Computed properties of Ge3Sb2S6 (R3m)

Ge3Sb2S6 was derived from Ge3Sb2Te6 (R3m) by replacing Te by S.

Method
The geometry is from rVV10 (our DFT code, 420 eV cutoff) under symmetry constraints.

Computing times, on virtual CPUs of a shared Intel Xeon (Granite Rapids) server
Method | k-points | One run
rVV10 (our DFT code) | 9×9×2 | 3.1 min on 1 CPU
One run is the wall time to compute the 11-atom cell from scratch, at fixed geometry with those k-points, plus any analysis of its bands, orbitals and charges, which differs between methods.

The density of states is a broadened average over interpolated bands, and can be 20% or more from the value at the Fermi level itself. The formation energy's elemental references include the S8 molecule. The geometry comes from the rVV10 functional, which tends to make lattice constants too large, by up to about 3%. The k-mesh alone can make changes of about 3% in the density of states, so its trend here is hardly resolved.

Structure
{"space_group": "R3m (No. 160, hexagonal axes)", "abc_angstrom": [3.853, 3.853, 60.419], "angles": [90, 90, 120], "sites": [["Ge", "3a", 0, 0, 0.4566], ["Ge", "3a", 0, 0, 0.7307], ["Ge", "3a", 0, 0, 0.6465], ["Sb", "3a", 0, 0, 0.916], ["Sb", "3a", 0, 0, 0.1866], ["S", "3a", 0, 0, 0.5508], ["S", "3a", 0, 0, 0.2745], ["S", "3a", 0, 0, 0.1028], ["S", "3a", 0, 0, 0.9996], ["S", "3a", 0, 0, 0.8276], ["S", "3a", 0, 0, 0.3774]]}

Properties
Property | rVV10
Formation energy (eV/atom) | −0.342
Volume per atom (Å³) | 23.54
Density of states within 0.4 eV of E_F (states/eV per atom) | 0.20

It has no band gap in rVV10, and the states at the Fermi level are mainly S p and Sb p. Local-orbital LDA in the program CP2K disagrees on the volume per atom, giving 20.30 Å³.